RuNiAl3 (R3m)

This crystal was derived from CoNiAl3 (R3m; itself made from Al by substitution) by replacing Co by Ru.

Method
We optimised the atoms and lattice with plane-wave PBEsol in VASP, keeping the symmetry. For comparison we relaxed it with the machine-learned potential PET-OMat-S.

Computing times, on virtual CPUs of a shared server
Method | k-points | One run
PBEsol (VASP) | 14×14×14 | 2.2 min on 1 CPU
r2SCAN (VASP) | 14×14×14 | 9.8 min on 2 CPUs
PET-OMat-S | n/a | under 1 s on 1 CPU
One run is the wall time to compute the 5-atom cell from scratch, at fixed geometry with those k-points, plus any analysis of its bands, orbitals and charges, which differs between methods.

The density of states is a broadened average over interpolated bands, and can be 20% or more from the value at the Fermi level itself. The properties listed below are for a state with no moment on Ni.

Properties
Formation energy (eV/atom): PBEsol gives −0.069, PET-OMat-S gives −0.103
Volume per atom (Å³): PBEsol gives 13.97, PET-OMat-S gives 14.27
Bulk modulus (GPa): PET-OMat-S gives 133
Density of states at E_F (states/eV per atom): PBEsol gives 0.95

It has no band gap in PBEsol, and the states at the Fermi level are mainly Ru d and Ni d.

Stability
At 0 K, PET-OMat-S finds no imaginary vibration in a supercell of 80 atoms.

Structure
The crystal is trigonal (R3m). Its primitive cell in POSCAR format:
RuNiAl3
1.0
1.3912 -2.4096 0
-1.3912 -2.4096 0
0 1.6064 -10.4164
Al Ru Ni
3 1 1
Direct
0.2082 0.2082 0.6245
0.8009 0.8009 0.4027
0.3936 0.3936 0.1807
0.9977 0.9977 0.9931
0.5997 0.5997 0.799